Relaxed structures: In3GaP4

In In3GaP4, a fraction x of the P atoms was replaced by As. Every composition used one cell of 8 atoms with 4 of these sites, and the atoms and the lattice relaxed.

In3GaP4 (Pmm2), relaxed in HSE06 (our DFT code):
{"group": "Pmm2", "cell": {"a": 4.089, "b": 8.193, "c": 5.798}, "sites": [["Ga", "1a", 0, 0, 0.9972], ["In", "1b", 0, 0.5, 0.0011], ["In", "2h", 0.5, 0.2411, 0.4997], ["P", "1c", 0.5, 0, 0.2217], ["P", "1d", 0.5, 0.5, 0.2596], ["P", "2g", 0, 0.2374, 0.7605]]}

In3GaP4 (Pmm2), relaxed in SOGGA (VASP):
{"group": "Pmm2", "cell": {"a": 4.056, "b": 8.13, "c": 5.752}, "sites": [["Ga", "1a", 0, 0, 0.9976], ["In", "1b", 0, 0.5, 0.0007], ["In", "2h", 0.5, 0.2404, 0.4996], ["P", "1c", 0.5, 0, 0.22], ["P", "1d", 0.5, 0.5, 0.2603], ["P", "2g", 0, 0.2368, 0.7611]]}

In3GaP4 (Pmm2), relaxed in rVV10 (VASP):
{"group": "Pmm2", "cell": {"a": 4.142, "b": 8.301, "c": 5.871}, "sites": [["Ga", "1a", 0, 0, 0.9971], ["In", "1b", 0, 0.5, 0.0012], ["In", "2h", 0.5, 0.2408, 0.4997], ["P", "1c", 0.5, 0, 0.2209], ["P", "1d", 0.5, 0.5, 0.26], ["P", "2g", 0, 0.237, 0.7607]]}

In3GaP4 (Pmm2), relaxed in r2SCAN+D3(BJ)-ATM (our DFT code):
{"group": "Pmm2", "cell": {"a": 4.073, "b": 8.166, "c": 5.78}, "sites": [["Ga", "1a", 0, 0, 0.9973], ["In", "1b", 0, 0.5, 0.0008], ["In", "2h", 0.5, 0.2405, 0.4996], ["P", "1c", 0.5, 0, 0.2202], ["P", "1d", 0.5, 0.5, 0.2603], ["P", "2g", 0, 0.2367, 0.7611]]}

In3GaP4 (Pmm2), relaxed in HISS (our DFT code):
{"group": "Pmm2", "cell": {"a": 4.06, "b": 8.138, "c": 5.765}, "sites": [["Ga", "1a", 0, 0, 0.9974], ["In", "1b", 0, 0.5, 0.0009], ["In", "2h", 0.5, 0.2412, 0.4997], ["P", "1c", 0.5, 0, 0.2219], ["P", "1d", 0.5, 0.5, 0.2595], ["P", "2g", 0, 0.2373, 0.7605]]}

In3GaP4 (Pmm2), relaxed in rev-vdW-DF2 (CP2K):
{"group": "Pmm2", "cell": {"a": 4.123, "b": 8.265, "c": 5.841}, "sites": [["Ga", "1a", 0, 0, 0.9957], ["In", "1b", 0, 0.5, 0.002], ["In", "2h", 0.5, 0.2402, 0.4997], ["P", "1c", 0.5, 0, 0.2196], ["P", "1d", 0.5, 0.5, 0.2611], ["P", "2g", 0, 0.2371, 0.7611]]}

In3GaAs2P2 (Pmm2), relaxed in HSE06 (our DFT code):
{"group": "Pmm2", "cell": {"a": 4.168, "b": 8.324, "c": 5.903}, "sites": [["As", "1c", 0.5, 0, 0.2213], ["As", "1d", 0.5, 0.5, 0.2598], ["Ga", "1a", 0, 0, 0.9891], ["In", "1b", 0, 0.5, 0.9938], ["In", "2h", 0.5, 0.2405, 0.5082], ["P", "2g", 0, 0.2374, 0.7598]]}

In3GaAs2P2 (Pmm2), relaxed in SOGGA (VASP):
{"group": "Pmm2", "cell": {"a": 4.138, "b": 8.261, "c": 5.859}, "sites": [["As", "1c", 0.5, 0, 0.2196], ["As", "1d", 0.5, 0.5, 0.2605], ["Ga", "1a", 0, 0, 0.9889], ["In", "1b", 0, 0.5, 0.993], ["In", "2h", 0.5, 0.2398, 0.5087], ["P", "2g", 0, 0.2368, 0.7603]]}

In3GaAs2P2 (Pmm2), relaxed in rVV10 (VASP):
{"group": "Pmm2", "cell": {"a": 4.238, "b": 8.455, "c": 6.002}, "sites": [["As", "1c", 0.5, 0, 0.2203], ["As", "1d", 0.5, 0.5, 0.2602], ["Ga", "1a", 0, 0, 0.9881], ["In", "1b", 0, 0.5, 0.993], ["In", "2h", 0.5, 0.24, 0.5093], ["P", "2g", 0, 0.2369, 0.7599]]}

In3GaAs2P2 (Pmm2), relaxed in r2SCAN+D3(BJ)-ATM (our DFT code):
{"group": "Pmm2", "cell": {"a": 4.15, "b": 8.291, "c": 5.881}, "sites": [["As", "1c", 0.5, 0, 0.2198], ["As", "1d", 0.5, 0.5, 0.2605], ["Ga", "1a", 0, 0, 0.9892], ["In", "1b", 0, 0.5, 0.9936], ["In", "2h", 0.5, 0.2399, 0.508], ["P", "2g", 0, 0.2366, 0.7604]]}

In3GaAs2P2 (Pmm2), relaxed in HISS (our DFT code):
{"group": "Pmm2", "cell": {"a": 4.137, "b": 8.265, "c": 5.867}, "sites": [["As", "1c", 0.5, 0, 0.2215], ["As", "1d", 0.5, 0.5, 0.2597], ["Ga", "1a", 0, 0, 0.9894], ["In", "1b", 0, 0.5, 0.9936], ["In", "2h", 0.5, 0.2406, 0.508], ["P", "2g", 0, 0.2373, 0.7599]]}

In3GaAs2P2 (Pmm2), relaxed in rev-vdW-DF2 (CP2K):
{"group": "Pmm2", "cell": {"a": 4.213, "b": 8.411, "c": 5.963}, "sites": [["As", "1c", 0.5, 0, 0.2188], ["As", "1d", 0.5, 0.5, 0.2619], ["Ga", "1a", 0, 0, 0.9857], ["In", "1b", 0, 0.5, 0.995], ["In", "2h", 0.5, 0.2393, 0.5091], ["P", "2g", 0, 0.2373, 0.7602]]}

In3GaAs3P (Pmm2), relaxed in HSE06 (our DFT code):
{"group": "Pmm2", "cell": {"a": 4.192, "b": 8.433, "c": 5.947}, "sites": [["As", "1d", 0.5, 0.5, 0.2603], ["As", "2g", 0, 0.2348, 0.7605], ["Ga", "1a", 0, 0, 0.0081], ["In", "1b", 0, 0.5, 0.9971], ["In", "2h", 0.5, 0.2356, 0.4952], ["P", "1c", 0.5, 0, 0.2231]]}

In3GaAs3P (Pmm2), relaxed in r2SCAN (our DFT code):
{"group": "Pmm2", "cell": {"a": 4.189, "b": 8.431, "c": 5.945}, "sites": [["As", "1d", 0.5, 0.5, 0.261], ["As", "2g", 0, 0.2344, 0.761], ["Ga", "1a", 0, 0, 0.0077], ["In", "1b", 0, 0.5, 0.9972], ["In", "2h", 0.5, 0.2353, 0.4951], ["P", "1c", 0.5, 0, 0.2217]]}

In3GaAs4 (Pmm2), relaxed in HSE06 (our DFT code):
{"group": "Pmm2", "cell": {"a": 4.239, "b": 8.49, "c": 6.006}, "sites": [["As", "1c", 0.5, 0, 0.2229], ["As", "1d", 0.5, 0.5, 0.2594], ["As", "2g", 0, 0.2382, 0.7598], ["Ga", "1a", 0, 0, 0.9971], ["In", "1b", 0, 0.5, 0.0015], ["In", "2h", 0.5, 0.2413, 0.4998]]}

In3GaAs4 (Pmm2), relaxed in SOGGA (VASP):
{"group": "Pmm2", "cell": {"a": 4.209, "b": 8.436, "c": 5.966}, "sites": [["As", "1c", 0.5, 0, 0.2214], ["As", "1d", 0.5, 0.5, 0.2602], ["As", "2g", 0, 0.2378, 0.7604], ["Ga", "1a", 0, 0, 0.9975], ["In", "1b", 0, 0.5, 0.001], ["In", "2h", 0.5, 0.2407, 0.4996]]}

In3GaAs4 (Pmm2), relaxed in HISS (our DFT code):
{"group": "Pmm2", "cell": {"a": 4.206, "b": 8.426, "c": 5.968}, "sites": [["As", "1c", 0.5, 0, 0.2231], ["As", "1d", 0.5, 0.5, 0.2592], ["As", "2g", 0, 0.2381, 0.7598], ["Ga", "1a", 0, 0, 0.9974], ["In", "1b", 0, 0.5, 0.0012], ["In", "2h", 0.5, 0.2415, 0.4997]]}

In3GaAs4 (Pmm2), relaxed in rev-vdW-DF2 (CP2K):
{"group": "Pmm2", "cell": {"a": 4.29, "b": 8.601, "c": 6.072}, "sites": [["As", "1c", 0.5, 0, 0.2212], ["As", "1d", 0.5, 0.5, 0.261], ["As", "2g", 0, 0.2382, 0.7603], ["Ga", "1a", 0, 0, 0.9959], ["In", "1b", 0, 0.5, 0.0022], ["In", "2h", 0.5, 0.2404, 0.4996]]}
